Relaxed structures: SnSiO4

Biaxial strain was applied to SnSiO4 in the (001) plane. Positive strain is tensile. Indices refer to the conventional cell of the ordered crystal (Pc). The atoms and the rest of the lattice relaxed, so that the only stress is the imposed one.

SnSiO4 (Pc), relaxed in r2SCAN (VASP):
{"group": "Pc", "cell": {"a": 5.237, "b": 5.304, "c": 9.076, "beta": 125.22}, "sites": [["O", "2a", 0.2133, 0.2303, 0.4106], ["O", "2a", 0.6137, 0.3447, 0.1959], ["O", "2a", 0.7693, 0.107, 0.8367], ["O", "2a", 0.9083, 0.2795, 0.5564], ["Si", "2a", 0.8746, 0.1871, 0.3755], ["Sn", "2a", 0.6208, 0.3125, 0.6249]]}

SnSiO4 (Pc), +1.5% biaxial strain in the (001) plane, relaxed in r2SCAN (VASP):
{"group": "Pc", "cell": {"a": 5.315, "b": 5.383, "c": 9.079, "beta": 125.8}, "sites": [["O", "2a", 0.2111, 0.2323, 0.4126], ["O", "2a", 0.6186, 0.355, 0.1974], ["O", "2a", 0.7662, 0.0959, 0.8328], ["O", "2a", 0.906, 0.2793, 0.5567], ["Si", "2a", 0.8749, 0.1928, 0.3753], ["Sn", "2a", 0.6231, 0.3077, 0.6251]]}

SnSiO4 (Pc), +1.5% biaxial strain in the (001) plane, relaxed in PBEsol (VASP):
{"group": "Pc", "cell": {"a": 5.31, "b": 5.406, "c": 9.095, "beta": 125.65}, "sites": [["O", "2a", 0.212, 0.2337, 0.4108], ["O", "2a", 0.617, 0.3593, 0.1977], ["O", "2a", 0.762, 0.0924, 0.832], ["O", "2a", 0.9108, 0.2797, 0.5591], ["Si", "2a", 0.8747, 0.1961, 0.375], ["Sn", "2a", 0.6235, 0.3043, 0.6254]]}

SnSiO4 (Pc), +3% biaxial strain in the (001) plane, relaxed in r2SCAN (VASP):
{"group": "Pc", "cell": {"a": 5.393, "b": 5.462, "c": 9.078, "beta": 126.36}, "sites": [["O", "2a", 0.2091, 0.2344, 0.4147], ["O", "2a", 0.6241, 0.3655, 0.1993], ["O", "2a", 0.7627, 0.0847, 0.8285], ["O", "2a", 0.9039, 0.2789, 0.5572], ["Si", "2a", 0.8753, 0.1986, 0.3752], ["Sn", "2a", 0.625, 0.3025, 0.6251]]}

SnSiO4 (Pc), +3% biaxial strain in the (001) plane, relaxed in PBEsol (VASP):
{"group": "Pc", "cell": {"a": 5.388, "b": 5.486, "c": 9.088, "beta": 126.24}, "sites": [["O", "2a", 0.2097, 0.2355, 0.4126], ["O", "2a", 0.6221, 0.3693, 0.1994], ["O", "2a", 0.7586, 0.0815, 0.8278], ["O", "2a", 0.9091, 0.279, 0.5598], ["Si", "2a", 0.8751, 0.2015, 0.3749], ["Sn", "2a", 0.6254, 0.2996, 0.6254]]}

SnSiO4 (Pc), +4.5% biaxial strain in the (001) plane, relaxed in r2SCAN (VASP):
{"group": "Pc", "cell": {"a": 5.472, "b": 5.542, "c": 9.078, "beta": 126.91}, "sites": [["O", "2a", 0.2072, 0.2365, 0.417], ["O", "2a", 0.63, 0.3758, 0.2016], ["O", "2a", 0.759, 0.0737, 0.8236], ["O", "2a", 0.9017, 0.2772, 0.5577], ["Si", "2a", 0.8757, 0.2041, 0.3751], ["Sn", "2a", 0.6264, 0.2975, 0.6249]]}

SnSiO4 (Pc), +4.5% biaxial strain in the (001) plane, relaxed in PBEsol (VASP):
{"group": "Pc", "cell": {"a": 5.466, "b": 5.565, "c": 9.075, "beta": 126.84}, "sites": [["O", "2a", 0.2076, 0.2372, 0.4145], ["O", "2a", 0.6273, 0.3789, 0.2013], ["O", "2a", 0.755, 0.071, 0.8233], ["O", "2a", 0.9075, 0.278, 0.5607], ["Si", "2a", 0.8756, 0.2066, 0.3749], ["Sn", "2a", 0.627, 0.2951, 0.6253]]}

SnSiO4 (Pc), +4.5% biaxial strain in the (001) plane, other dimensions held, relaxed in r2SCAN (VASP):
{"group": "Pc", "cell": {"a": 5.472, "b": 5.542, "c": 9.213, "beta": 126.42}, "sites": [["O", "2a", 0.2096, 0.2383, 0.4207], ["O", "2a", 0.6371, 0.3814, 0.2062], ["O", "2a", 0.7574, 0.07, 0.8197], ["O", "2a", 0.8946, 0.2746, 0.5534], ["Si", "2a", 0.8752, 0.2069, 0.3751], ["Sn", "2a", 0.626, 0.2941, 0.625]]}

SnSiO4 (Pc), +4.5% biaxial strain in the (001) plane, other dimensions held, relaxed in PBEsol (VASP):
{"group": "Pc", "cell": {"a": 5.466, "b": 5.565, "c": 9.234, "beta": 126.26}, "sites": [["O", "2a", 0.2105, 0.2394, 0.4189], ["O", "2a", 0.6358, 0.3854, 0.2066], ["O", "2a", 0.7532, 0.0667, 0.8187], ["O", "2a", 0.899, 0.275, 0.5556], ["Si", "2a", 0.8751, 0.2098, 0.3748], ["Sn", "2a", 0.6264, 0.291, 0.6254]]}
